Computed properties of BiSb3Te4I4 (P3m1)

BiSb3Te4I4 was built from BiTeI (P3m1) by replacing 75% of the Bi by Sb in an ordered pattern.

Method
The geometry is from r2SCAN+D3(BJ) (our DFT code, 500 eV cutoff) under symmetry constraints. Single-point runs followed with MS1 (VASP). Values from the hybrid HSE06+D3(BJ) (our DFT code) and rVV10 (our DFT code) follow a separate relaxation.

Computing times, on virtual CPUs of a shared AMD EPYC server
Method | k-points | One run
r2SCAN+D3(BJ) (our DFT code) | 4×3×3 | 94 s on 1 CPU
rVV10 (our DFT code) | 4×3×3 | 74 s on 1 CPU
MS1 (VASP) | 4×3×3 | not given
HSE06+D3(BJ) (our DFT code) | 3×2×2 | 87 s on 2 CPUs
One run is the wall time to compute the 12-atom cell from scratch, at fixed geometry with those k-points, plus any analysis of its bands, orbitals and charges, which differs between methods. Semilocal runs correct the energies, forces and stresses of HSE06+D3(BJ) (our DFT code) for a coarse k-mesh, and a single run's time leaves them out.

Spin-orbit coupling is left out of the properties listed below, though the crystal holds Bi, I, Sb and Te. The formation energy's elemental references include the I2 molecule. HSE06+D3(BJ) (our DFT code): In tests on layered crystals, this functional made a layer's own lattice about 1% too small, and put the layers about 3% too close. MS1 is a meta-GGA “made simple”, with one fitted parameter. MS1 typically makes a semiconductor's gap 0.6 eV too narrow. The HSE06+D3(BJ) k-mesh is coarse, which can put its gap about 0.05 eV off.

Properties
Property | r2SCAN+D3(BJ) | HSE06+D3(BJ) | rVV10 | MS1
Band gap (eV) | 1.13 | 1.17 | 0.77 | 1.03
Formation energy (eV/atom) | −0.421 | −0.434 | −0.450 | n/a
Volume per atom (Å³) | 36.96 | 34.17 | 37.70 | n/a
Bulk modulus (GPa) | n/a | 28 | 25 | n/a
Harmonic-mean electron mass (m_e) | 0.431 | 0.490 | 0.477 | 0.622
Harmonic-mean hole mass (m_e) | 0.75 | 0.61 | 0.53 | 0.62

In r2SCAN+D3(BJ) the gap is nearly direct in this ordered cell; the valence edge is mainly Te p and I p. Local-orbital LDA in the program CP2K disagrees on the harmonic-mean electron mass, giving 0.866 m_e.

Stability
At 0 K, r2SCAN+D3(BJ) finds no imaginary vibration at the zone centre.

Structure
Trigonal, P3m1 (No. 156), with a = 8.579 Å, c = 6.957 Å
Te 3d (0.3275, 0.1637, 0.242), 1b (1/3, 2/3, 0.242)
I 3d (0.0017, 0.5008, 0.699), 1a (0, 0, 0.708)
Sb 3d (0.1656, 0.3313, 0.005)
Bi 1c (2/3, 1/3, 0.990)

Bi has 3 I at 3.21 and 3 Te at 3.07 Å; Sb has 3 I at 3.21 to 3.27 and 3 Te at 2.95 to 2.99 Å.